In3Ga3PSb5 (Pmm2)

This crystal was derived from In3Ga3AsSb5 (Pmm2; itself made from InSb by substitution) by replacing As by P.

The geometry is from r2SCAN (VASP, 520 eV cutoff) under symmetry constraints. Values from PBEsol (VASP) and the machine-learned potential PET-OMAD-S follow a separate relaxation.

Computing times, on virtual CPUs of a shared Intel Xeon server
Method | k-points | One run
r2SCAN (VASP) | 6×6×4 | 4.4 min on 8 CPUs
PBEsol (VASP) | 6×6×4 | 3 min on 6 CPUs
TPSS (VASP) | 6×6×4 | 6.5 min on 4 CPUs
HSE06 (VASP) | 8×8×4 | 3 h on 16 CPUs
PET-OMAD-S | n/a | under 1 s on 1 CPU
One run is the wall time to compute the 12-atom cell from scratch, at fixed geometry with those k-points, plus any analysis of its bands, orbitals and charges, which differs between methods. HSE06 (VASP) takes its exact exchange from every second k-point along each axis.

The formation energy's elemental references include orthorhombic P. Optical values are for the mean permittivity over polarisations, from direct transitions, broadened by 0.1 eV or more, and lack excitons, local fields and phonons. They have a k-mesh of their own (8×8×6), which can leave them a few per cent off. Free electrons have Gaussian fillings of 0.2 eV here, and an assumed damping of 0.1 eV. In tests on known metals, the reflectance of orange or red light was typically 5 points off, but up to 30 in coloured ones such as copper and gold. In tests on known crystals, the index and extinction at 193 nm were typically 0.1 off, and at times 0.6.

Property | Method and value
Formation energy (eV/atom) | r2SCAN gives 0.049, PBEsol gives 0.023, PET-OMAD-S gives 0.027
Volume per atom (Å³) | r2SCAN gives 24.39, PBEsol gives 23.73, PET-OMAD-S gives 23.70
Reflectance at 589 nm (%) | r2SCAN gives 70.9, PBEsol gives 76.1
Refractive index at 589 nm | r2SCAN gives 2.99, PBEsol gives 2.77
Extinction coefficient at 193 nm | r2SCAN gives 2.31, PBEsol gives 2.36
Bulk modulus (GPa) | PET-OMAD-S gives 57

It has no band gap in r2SCAN. It has none in HSE06 either.

At 0 K, PET-OMAD-S finds no imaginary vibration in a supercell of 48 atoms. In r2SCAN it is unstable against its elements.

The crystal is orthorhombic, Pmm2 (No. 25), with a = 5.554 Å, b = 5.605 Å, c = 9.402 Å. Its sites are Ga 1a (0, 0, 0.122), 1a (0, 0, 0.427), 1d (1/2, 1/2, 0.972); P 1b (0, 1/2, 0.705); In 1d (1/2, 1/2, 0.661), 1a (0, 0, 0.757), 1d (1/2, 1/2, 0.294); Sb 1c (1/2, 0, 0.879), 1c (1/2, 0, 0.538), 1b (0, 1/2, 0.408), 1c (1/2, 0, 0.203), 1b (0, 1/2, 0.034).